Relaxed structures: Pd4Se

Films of Pd4Se with (001) faces were cut to different thicknesses. Each has the bulk's composition, and bare surfaces. The in-plane lattice was held at the bulk's, and all atoms relaxed.

The (001) surface of Pd4Se (P-421c), 5.6 Å film, relaxed in PBEsol (Quantum ESPRESSO):
10
Lattice="5.2235 0 0 0 5.2235 0 0 0 17.5607" pbc="T T F"
Se 2.612 2.612 6.167
Pd 4.48 1.35 7.08
Pd 0.744 3.874 7.08
Pd 1.819 1.185 7.879
Pd 3.404 4.038 7.879
Pd 4.431 1.427 9.682
Pd 0.793 3.797 9.682
Pd 1.868 1.262 10.48
Pd 3.355 3.962 10.48
Se 0 0 11.393

The (001) surface of Pd4Se (P-421c), 8.5 Å film, relaxed in PBEsol (Quantum ESPRESSO):
15
Lattice="5.2235 0 0 0 5.2235 0 0 0 20.3788" pbc="T T F"
Pd 4.631 1.36 6.707
Pd 0.593 3.864 6.707
Se 2.612 2.612 7.16
Pd 1.482 0.725 8.255
Pd 3.742 4.499 8.255
Pd 3.967 1.93 9.302
Pd 1.256 3.294 9.302
Se 0 0 10.189
Pd 1.93 1.256 11.076
Pd 3.294 3.967 11.076
Pd 4.499 1.482 12.124
Pd 0.725 3.742 12.124
Se 2.612 2.612 13.218
Pd 1.36 0.593 13.671
Pd 3.864 4.631 13.671

The (001) surface of Pd4Se (P-421c), 11.3 Å film, relaxed in PBEsol (Quantum ESPRESSO):
20
Lattice="5.2235 0 0 0 5.2235 0 0 0 23.1969" pbc="T T F"
Pd 4.629 1.366 6.717
Pd 0.595 3.858 6.717
Se 2.612 2.612 7.161
Pd 1.488 0.726 8.251
Pd 3.735 4.498 8.251
Pd 3.967 1.942 9.315
Pd 1.257 3.281 9.315
Se 0 0 10.15
Pd 1.931 1.214 11.084
Pd 3.292 4.009 11.084
Pd 4.543 1.398 12.113
Pd 0.68 3.826 12.113
Se 2.612 2.612 13.047
Pd 1.355 0.669 13.881
Pd 3.869 4.554 13.881
Pd 4.1 1.886 14.946
Pd 1.124 3.338 14.946
Se 0 0 16.036
Pd 2.017 1.246 16.48
Pd 3.207 3.977 16.48
